Relaxed structures: Mn2PI

In Mn2PI, every Mn atom was replaced by Ni or Zn. Each began in the structure of Mn2PI, and the atoms and the lattice relaxed within its symmetry.

Zn2PI (Cm), held on the lattice of Mn2PI, relaxed in PBE (VASP):
{"group": "Cm", "cell": {"a": 6.686, "b": 3.831, "c": 6.735, "beta": 108.47}, "sites": [["I", "2a", 0.0488, 0, 0.5039], ["P", "2a", 0.4838, 0, 0.0025], ["Zn", "2a", 0.2077, 0, 0.1682], ["Zn", "2a", 0.2597, 0.5, 0.8254]]}
